Relaxed structures: Ag2Te3S

Films of Ag2Te3S with (010) faces were cut to different thicknesses. Each has the bulk's composition, and bare surfaces. Indices refer to the conventional cell of the ordered crystal (Cc). The in-plane lattice was held at the bulk's, and all atoms relaxed.

The (010) surface of Ag2Te3S (Cc), 6.0 Å film, relaxed in PBEsol (VASP):
12
Lattice="7.2239 -0.0006 0 -2.7289 6.5864 0 0 0 16.9641" pbc="T T F"
Te 2.468 3.077 6.486
Te 5.034 1.423 6.652
Te -0.047 4.801 6.655
Ag -2.436 6.493 6.963
S 1.534 1.691 8.269
Ag -1.13 3.107 8.476
Ag 1.118 6.4 8.488
S 3.781 4.984 8.695
Ag 2.541 3.199 10.001
Te 4.929 1.507 10.309
Te 0.058 4.717 10.312
Te -2.509 6.37 10.478

The (010) surface of Ag2Te3S (Cc), 12.0 Å film, relaxed in PBEsol (VASP):
24
Lattice="7.2239 -0.0006 0 -2.7289 6.5864 0 0 0 22.9842" pbc="T T F"
Te 5.618 2.187 5.673
Te 2.575 2.976 6.349
Te 0.113 4.418 6.447
Ag 6.869 0.609 7.435
S 2.053 1.4 8.152
Ag 5.771 3.227 8.35
S 3.571 4.955 8.412
Ag 1.259 6.25 8.426
Te 5.003 1.537 10.327
Ag 2.36 2.866 10.268
Te 4.606 6.271 10.357
Te -0.054 4.485 10.511
Te 3.558 4.485 12.473
Te 0.994 6.271 12.628
Te 1.391 1.538 12.657
Ag 5.972 2.866 12.716
Ag 2.159 3.227 14.634
S -0.041 4.956 14.573
Ag -2.353 6.25 14.558
S 5.665 1.399 14.832
Ag 3.257 0.609 15.549
Te 3.724 4.418 16.538
Te -1.037 2.976 16.635
Te 2.006 2.187 17.312

The (010) surface of Ag2Te3S (Cc), 18.1 Å film, relaxed in PBEsol (VASP):
36
Lattice="7.2239 -0.0006 0 -2.7289 6.5864 0 0 0 29.0043" pbc="T T F"
Te 5.571 2.203 5.733
Te 2.496 3.145 6.213
Te 0.007 4.464 6.585
Ag -0.208 0.674 7.415
S 2.138 1.539 8.005
Ag 4.234 0.021 8.211
Ag 5.63 3.16 8.408
S 3.693 5.034 8.352
Te 0.21 4.783 9.977
Ag 2.359 2.866 10.204
Te 4.632 6.234 10.357
Te 5.093 1.601 10.585
Te 3.609 4.428 12.361
Te 0.945 6.14 12.516
Te 1.421 1.472 12.645
Ag -1.131 2.966 12.753
S 0.011 4.593 14.249
Ag 4.453 6.449 14.338
Ag 2.206 3.156 14.666
S 4.987 1.3 14.755
Ag 1.116 6.259 16.251
Te 3.669 4.765 16.359
Te 5.922 2.847 16.488
Te 1.362 1.135 16.643
Te 0.117 4.894 18.419
Te 2.385 2.941 18.648
Ag 4.607 6.159 18.801
Te 5.187 1.489 19.027
Ag 0.654 6.454 20.596
S 1.446 1.741 20.652
Ag -0.743 3.315 20.794
S 4.386 4.832 20.999
Ag 2.04 3.967 21.59
Te 4.984 1.171 22.419
Te -2.48 6.439 22.791
Te 0.594 5.497 23.272
